Trigonal MgHg4Zn3S8 from first principles

The starting structure is that of ZnS (P6_3mc), with 1/2 of the Zn replaced by Hg and 1/8 of the Zn replaced by Mg in one ordered arrangement.

Method
We optimised the atoms and lattice with plane-wave HSE06 in VASP, keeping the symmetry. We then ran G0W0@r2SCAN (VASP) on the result.

Computing times, on virtual CPUs of a shared Intel Xeon server
Method | k-points | One run
HSE06 (VASP) | 4×4×1 | 7.4 min on 16 CPUs
r2SCAN (VASP) | 7×7×1 | 6.2 min on 4 CPUs
revM06 (VASP) | 4×4×1 | 5.1 min on 16 CPUs
G0W0@r2SCAN (VASP) | 3×3×1 | 25 min on 16 CPUs
One run is the wall time to compute the 16-atom cell from scratch, at fixed geometry with those k-points, plus any analysis of its bands, orbitals and charges, which differs between methods. Semilocal runs correct the energies, forces and stresses of HSE06 (VASP) for a coarse k-mesh, and a single run's time leaves them out.

The G0W0@r2SCAN gap is rough, as its basis and k-mesh aren't fully converged. Spin-orbit coupling is left out of the properties listed below, though the crystal holds Hg. The formation energy's elemental references include the S8 molecule. The HSE06 k-mesh is coarse, which can put its gap about 0.05 eV off.

Structure
The crystal is trigonal (P3m1). Its primitive cell in fractional coordinates:
a, b, c = 4.026, 4.026, 26.518 Å; α, β, γ = 90°, 90°, 120°
Mg 0 0 0.9992
S 0 0 0.5877
S 0.6667 0.3333 0.9699
S 0.3333 0.6667 0.2252
S 0.6667 0.3333 0.3398
S 0.3333 0.6667 0.8361
S 0.3333 0.6667 0.4737
S 0.6667 0.3333 0.7215
S 0 0 0.0911
Zn 0.3333 0.6667 0.7477
Zn 0.6667 0.3333 0.2513
Zn 0 0 0.4995
Hg 0.3333 0.6667 0.1296
Hg 0.6667 0.3333 0.8743
Hg 0.3333 0.6667 0.3779
Hg 0.6667 0.3333 0.6258

Stability
At 0 K, the machine-learned potential PET-MAD-S 1.6 finds no imaginary vibration in a supercell of 64 atoms.

Properties
Property | HSE06 | G0W0@r2SCAN
Band gap (eV) | 1.49 | 1.35
Formation energy (eV/atom) | −0.624 | n/a
Volume per atom (Å³) | 23.27 | n/a

In HSE06 the gap is direct; the valence edge is mainly S p; the conduction edge is mainly S s and Hg s. revM06 typically makes a semiconductor's gap 1.3 eV too wide. The hybrid revM06 in the program VASP disagrees on the band gap, giving 2.98 eV. All-electron LDA in the program FLEUR disagrees on the band gap, giving 0.26 eV.